Relaxed structures: Al2AsSb

Films of Al2AsSb were cut with (010) or (110) faces. Each has the bulk's composition, and bare surfaces. Indices refer to the conventional cell of the ordered crystal (Amm2). The in-plane lattice was held at the bulk's, and all atoms relaxed.

The (010) surface of Al2AsSb (Amm2), 8.1 Å film, relaxed in PBEsol:
36
Lattice="5.7231 0 0 0 15.9083 0 0 0 18.3936" pbc="T T F"
Sb 2.74 2.631 6.056
Sb 0.034 7.954 6.068
Sb 2.74 13.277 6.056
Al 5.696 2.547 6.419
Al 2.874 7.954 6.379
Al 5.696 13.361 6.419
As 0.205 0 6.686
As 3.046 5.257 6.705
Al 5.623 5.295 6.709
Al 5.623 10.613 6.709
As 3.046 10.652 6.705
Al 3.39 0 6.785
Al 0.374 0 9.197
As 2.924 0 9.197
Al 2.363 2.467 9.197
Sb 5.211 2.824 9.197
Al 2.841 5.163 9.197
As 0.304 5.422 9.197
Sb 2.763 7.954 9.197
Al 5.532 7.954 9.197
As 0.304 10.487 9.197
Al 2.841 10.745 9.197
Sb 5.211 13.085 9.197
Al 2.363 13.441 9.197
Al 3.39 0 11.608
As 0.205 0 11.707
As 3.046 5.257 11.689
Al 5.623 5.295 11.684
Al 5.623 10.613 11.684
As 3.046 10.652 11.689
Al 5.696 2.547 11.975
Al 2.874 7.954 12.015
Al 5.696 13.361 11.975
Sb 2.74 2.631 12.337
Sb 0.034 7.954 12.326
Sb 2.74 13.277 12.337

The (110) surface of Al2AsSb (Amm2), 7.7 Å film, relaxed in PBEsol:
36
Lattice="16.7978 0 0 0 5.7231 0 0 0 19.963" pbc="T T F"
As 5.418 1.424 6.169
Sb 13.19 1.534 6.44
Al 13.676 4.251 6.636
Sb 8.368 4.35 6.757
Al 5.943 3.453 7.251
Al 7.534 1.004 7.464
Al 15.592 1.224 7.603
As 15.921 4.493 7.61
Sb 1.482 1.679 7.937
Al 4.142 1.192 8.274
Al 1.593 4.45 8.285
As 4.258 4.505 8.66
Al 9.702 3.924 8.987
Sb 12.325 4.594 8.977
As 9.507 1.482 9.163
Al 12.572 1.682 9.241
As 15.066 1.695 9.982
Sb 6.667 1.88 9.982
Al 15.066 4.185 9.982
Al 6.667 4.772 9.982
Al 0.762 1.682 10.722
As 3.828 1.482 10.8
Al 3.632 3.924 10.976
Sb 1.009 4.594 10.986
As 9.076 4.505 11.303
Al 9.192 1.192 11.689
Al 11.741 4.45 11.678
Sb 11.852 1.679 12.026
Al 14.54 1.224 12.36
As 14.211 4.493 12.353
Al 5.8 1.004 12.499
Al 7.392 3.453 12.712
Sb 4.966 4.35 13.206
Al 16.455 4.251 13.327
Sb 0.144 1.534 13.523
As 7.916 1.424 13.794
